Crystal record: Al5GaN4AsP (P3)

Al5GaN4AsP was built from In5GaN4As2 (P31m; itself made from InN by substitution) by replacing In by Al, then replacing 50% of the As by P in an ordered pattern.

How was it computed?
We optimised the atoms and lattice with plane-wave PBEsol in VASP, keeping the symmetry. We then ran G0W0@PBE (VASP) on the result. For comparison we relaxed it with the machine-learned potential PET-OMat-S.

Computing times, on virtual CPUs of a shared server
Method | k-points | One run
PBEsol (VASP) | 5×5×4 | not given
r2SCAN (VASP) | 5×5×4 | not given
HSE06@PBE (GPAW) | 3×3×3 | 2.2 min on 2 CPUs
G0W0@PBE (VASP) | 2×2×2 | not given
PET-OMat-S | n/a | under 1 s on 1 CPU
One run is the wall time to compute the 12-atom cell from scratch, at fixed geometry with those k-points, plus any analysis of its bands, orbitals and charges, which differs between methods.

The G0W0@PBE k-mesh misses a band edge, which was reached by a step of 0.60 eV along the PBEsol bands. The formation energy's elemental references include orthorhombic P.

Where are the atoms?
The crystal is trigonal, P3 (No. 143), with a = 5.880 Å, c = 5.494 Å. Its sites are N 3d (0.3249, 0.3214, 0.122), 1a (0, 0, 0.605); Ga 1a (0, 0, 0.972); P 1c (2/3, 1/3, 0.628); As 1b (1/3, 2/3, 0.630); Al 3d (0.2925, 0.2829, 0.465), 1c (2/3, 1/3, 0.054), 1b (1/3, 2/3, 0.071).

What is known of its stability?
At 0 K, PBEsol finds no imaginary vibration at the zone centre.

What does the calculation predict?
Method | Band gap (eV) | Formation energy (eV/atom) | Volume per atom (Å³) | Bulk modulus (GPa)
PBEsol | 0.55 | −0.777 | 13.71 | 133
G0W0@PBE | 1.70 | n/a | n/a | n/a
PET-OMat-S | n/a | −0.751 | 14.04 | 125

In PBEsol the gap is indirect; the valence edge is mainly As p and P p; the conduction edge is mainly N s and Al s.